Relaxed structures: TiPtTe4

Hydrostatic pressure was applied to TiPtTe4. The atoms and the lattice relaxed at each pressure.

TiPtTe4 (P2/m), unstable to distortion according to a learned potential, relaxed in LDA (SIESTA):
{"group": "P2/m", "cell": {"a": 5.97, "b": 3.896, "c": 6.571, "beta": 91.1}, "sites": [["Pt", "1f", 0, 0.5, 0.5], ["Te", "2m", 0.2582, 0, 0.6638], ["Te", "2n", 0.2737, 0.5, 0.1686], ["Ti", "1a", 0, 0, 0]]}

TiPtTe4 (P2/m), at 0.5 GPa, relaxed in r2SCAN+D3(BJ) (VASP):
{"group": "P2/m", "cell": {"a": 5.984, "b": 3.936, "c": 6.741, "beta": 90.45}, "sites": [["Pt", "1f", 0, 0.5, 0.5], ["Te", "2m", 0.2489, 0, 0.6604], ["Te", "2n", 0.2668, 0.5, 0.1712], ["Ti", "1a", 0, 0, 0]]}

TiPtTe4 (P2/m), at 0.5 GPa, relaxed in rev-vdW-DF2 (VASP):
{"group": "P2/m", "cell": {"a": 5.942, "b": 3.941, "c": 6.743, "beta": 90.51}, "sites": [["Pt", "1f", 0, 0.5, 0.5], ["Te", "2m", 0.2542, 0, 0.662], ["Te", "2n", 0.272, 0.5, 0.1691], ["Ti", "1a", 0, 0, 0]]}

TiPtTe4 (P2/m), at 0.5 GPa, relaxed in LDA (SIESTA):
{"group": "P2/m", "cell": {"a": 5.943, "b": 3.889, "c": 6.551, "beta": 91.18}, "sites": [["Pt", "1f", 0, 0.5, 0.5], ["Te", "2m", 0.2598, 0, 0.664], ["Te", "2n", 0.2752, 0.5, 0.1686], ["Ti", "1a", 0, 0, 0]]}

TiPtTe4 (P2/m), at 1 GPa, relaxed in r2SCAN+D3(BJ) (VASP):
{"group": "P2/m", "cell": {"a": 5.929, "b": 3.929, "c": 6.731, "beta": 90.45}, "sites": [["Pt", "1f", 0, 0.5, 0.5], ["Te", "2m", 0.251, 0, 0.6607], ["Te", "2n", 0.2692, 0.5, 0.1708], ["Ti", "1a", 0, 0, 0]]}

TiPtTe4 (P2/m), at 1 GPa, relaxed in rev-vdW-DF2 (VASP):
{"group": "P2/m", "cell": {"a": 5.903, "b": 3.932, "c": 6.727, "beta": 90.53}, "sites": [["Pt", "1f", 0, 0.5, 0.5], ["Te", "2m", 0.256, 0, 0.6622], ["Te", "2n", 0.274, 0.5, 0.1687], ["Ti", "1a", 0, 0, 0]]}

TiPtTe4 (P2/m), at 1 GPa, relaxed in LDA (SIESTA):
{"group": "P2/m", "cell": {"a": 5.918, "b": 3.882, "c": 6.532, "beta": 91.23}, "sites": [["Pt", "1f", 0, 0.5, 0.5], ["Te", "2m", 0.2612, 0, 0.6642], ["Te", "2n", 0.2767, 0.5, 0.1683], ["Ti", "1a", 0, 0, 0]]}

TiPtTe4 (P2/m), at 1.5 GPa, relaxed in r2SCAN+D3(BJ) (VASP):
{"group": "P2/m", "cell": {"a": 5.884, "b": 3.921, "c": 6.719, "beta": 90.45}, "sites": [["Pt", "1f", 0, 0.5, 0.5], ["Te", "2m", 0.2529, 0, 0.6609], ["Te", "2n", 0.2714, 0.5, 0.1705], ["Ti", "1a", 0, 0, 0]]}

TiPtTe4 (P2/m), at 1.5 GPa, relaxed in rev-vdW-DF2 (VASP):
{"group": "P2/m", "cell": {"a": 5.871, "b": 3.923, "c": 6.71, "beta": 90.57}, "sites": [["Pt", "1f", 0, 0.5, 0.5], ["Te", "2m", 0.2576, 0, 0.6624], ["Te", "2n", 0.2757, 0.5, 0.1685], ["Ti", "1a", 0, 0, 0]]}

TiPtTe4 (P2/m), at 1.5 GPa, relaxed in LDA (SIESTA):
{"group": "P2/m", "cell": {"a": 5.895, "b": 3.876, "c": 6.513, "beta": 91.29}, "sites": [["Pt", "1f", 0, 0.5, 0.5], ["Te", "2m", 0.2625, 0, 0.6643], ["Te", "2n", 0.278, 0.5, 0.1681], ["Ti", "1a", 0, 0, 0]]}
